Relaxed structures: Mg14InGa

One point defect at a time was put into Mg14InGa: Mg vacancy (site 3 of 5); N interstitial. The perfect cell has 64 atoms. Its lattice was held, and the atoms relaxed.

Mg14InGa (P4/mmm), relaxed in r2SCAN:
{"group": "P4/mmm", "cell": {"a": 6.293, "c": 8.874}, "sites": [["Ga", "1d", 0.5, 0.5, 0.5], ["In", "1b", 0, 0, 0.5], ["Mg", "1a", 0, 0, 0], ["Mg", "1c", 0.5, 0.5, 0], ["Mg", "2e", 0, 0.5, 0.5], ["Mg", "2f", 0, 0.5, 0], ["Mg", "8r", 0.2535, 0.2535, 0.2582]]}

Mg14InGa (P4/mmm), relaxed in PBEsol:
{"group": "P4/mmm", "cell": {"a": 6.293, "c": 8.845}, "sites": [["Ga", "1d", 0.5, 0.5, 0.5], ["In", "1b", 0, 0, 0.5], ["Mg", "1a", 0, 0, 0], ["Mg", "1c", 0.5, 0.5, 0], ["Mg", "2e", 0, 0.5, 0.5], ["Mg", "2f", 0, 0.5, 0], ["Mg", "8r", 0.2535, 0.2535, 0.2582]]}

A neutral Mg vacancy (site 3 of 5) in Mg14InGa (P4/mmm), 64-atom cell, relaxed in r2SCAN:
{"group": "Immm", "cell": {"a": 12.585, "b": 12.585, "c": 17.747}, "sites": [["Ga", "4g", 0, 0.2614, 0], ["Ga", "4h", 0, 0.248, 0.5], ["In", "4e", 0.2437, 0.5, 0.5], ["In", "4f", 0.248, 0, 0.5], ["Mg", "2b", 0, 0.5, 0.5], ["Mg", "2c", 0, 0, 0.5], ["Mg", "2d", 0, 0.5, 0], ["Mg", "4i", 0, 0, 0.2435], ["Mg", "4j", 0, 0.5, 0.2497], ["Mg", "8k", 0.25, 0.25, 0.25], ["Mg", "8l", 0, 0.248, 0.247], ["Mg", "8m", 0.2484, 0, 0.2471], ["Mg", "8n", 0.244, 0.2463, 0.5], ["Mg", "16o", 0.1215, 0.1259, 0.1117], ["Mg", "16o", 0.122, 0.1251, 0.3766], ["Mg", "16o", 0.1226, 0.372, 0.3782], ["Mg", "16o", 0.1247, 0.374, 0.1213]]}

A neutral Mg vacancy (site 3 of 5) in Mg14InGa (P4/mmm), 64-atom cell, relaxed in PBEsol:
{"group": "Immm", "cell": {"a": 12.587, "b": 12.587, "c": 17.69}, "sites": [["Ga", "4g", 0, 0.262, 0], ["Ga", "4h", 0, 0.2476, 0.5], ["In", "4e", 0.2427, 0.5, 0.5], ["In", "4f", 0.2479, 0, 0.5], ["Mg", "2b", 0, 0.5, 0.5], ["Mg", "2c", 0, 0, 0.5], ["Mg", "2d", 0, 0.5, 0], ["Mg", "4i", 0, 0, 0.2428], ["Mg", "4j", 0, 0.5, 0.2497], ["Mg", "8k", 0.25, 0.25, 0.25], ["Mg", "8l", 0, 0.2479, 0.2465], ["Mg", "8m", 0.2483, 0, 0.2467], ["Mg", "8n", 0.2433, 0.2457, 0.5], ["Mg", "16o", 0.1212, 0.1256, 0.1105], ["Mg", "16o", 0.1219, 0.1249, 0.3763], ["Mg", "16o", 0.1225, 0.3718, 0.378], ["Mg", "16o", 0.125, 0.3741, 0.1214]]}

A neutral N interstitial in Mg14InGa (P4/mmm), 64-atom cell, relaxed in r2SCAN:
{"group": "Fmm2", "cell": {"a": 17.747, "b": 17.798, "c": 17.798}, "sites": [["Ga", "8b", 0.25, 0.25, 0.4998], ["Ga", "8d", 0.2476, 0, 0.75], ["In", "8b", 0.25, 0.25, 0.2504], ["In", "8d", 0.2477, 0, 0.9995], ["Mg", "4a", 0, 0, 0.2491], ["Mg", "4a", 0, 0, 0.5007], ["Mg", "4a", 0, 0, 0.7546], ["Mg", "4a", 0, 0, 0.9962], ["Mg", "8c", 0, 0.1213, 0.8755], ["Mg", "8c", 0, 0.1243, 0.6262], ["Mg", "8c", 0, 0.125, 0.3751], ["Mg", "8c", 0, 0.125, 0.1234], ["Mg", "8c", 0, 0.2495, 0.7509], ["Mg", "8c", 0, 0.25, 0.9991], ["Mg", "8d", 0.1221, 0, 0.8739], ["Mg", "8d", 0.1276, 0, 0.125], ["Mg", "8d", 0.1283, 0, 0.6276], ["Mg", "8d", 0.1283, 0, 0.3735], ["Mg", "16e", 0.1285, 0.1231, 0.2496], ["Mg", "16e", 0.1291, 0.2499, 0.8764], ["Mg", "16e", 0.1295, 0.1265, 0.5001], ["Mg", "16e", 0.1295, 0.2496, 0.6238], ["Mg", "16e", 0.1309, 0.1254, 0.7484], ["Mg", "16e", 0.1318, 0.1301, 0.0017], ["Mg", "16e", 0.2487, 0.1231, 0.8742], ["Mg", "16e", 0.2499, 0.1245, 0.1254], ["N", "4a", 0, 0, 0.8758]]}

A neutral N interstitial in Mg14InGa (P4/mmm), 64-atom cell, relaxed in PBEsol:
{"group": "Fmm2", "cell": {"a": 17.69, "b": 17.8, "c": 17.8}, "sites": [["Ga", "8b", 0.25, 0.25, 0.5], ["Ga", "8d", 0.2475, 0, 0.7502], ["In", "8b", 0.25, 0.25, 0.2503], ["In", "8d", 0.2476, 0, 0.9995], ["Mg", "4a", 0, 0, 0.2492], ["Mg", "4a", 0, 0, 0.5006], ["Mg", "4a", 0, 0, 0.7541], ["Mg", "4a", 0, 0, 0.9966], ["Mg", "8c", 0, 0.1216, 0.8755], ["Mg", "8c", 0, 0.1244, 0.626], ["Mg", "8c", 0, 0.125, 0.1236], ["Mg", "8c", 0, 0.125, 0.3751], ["Mg", "8c", 0, 0.2495, 0.7508], ["Mg", "8c", 0, 0.25, 0.9993], ["Mg", "8d", 0.1228, 0, 0.8738], ["Mg", "8d", 0.1276, 0, 0.1253], ["Mg", "8d", 0.1282, 0, 0.6274], ["Mg", "8d", 0.1284, 0, 0.3735], ["Mg", "16e", 0.1285, 0.1232, 0.2497], ["Mg", "16e", 0.129, 0.2499, 0.8764], ["Mg", "16e", 0.1293, 0.2496, 0.6238], ["Mg", "16e", 0.1293, 0.1264, 0.5001], ["Mg", "16e", 0.1306, 0.1254, 0.7484], ["Mg", "16e", 0.1314, 0.1298, 0.0016], ["Mg", "16e", 0.2487, 0.1233, 0.8743], ["Mg", "16e", 0.2499, 0.1247, 0.1253], ["N", "4a", 0, 0, 0.8757]]}
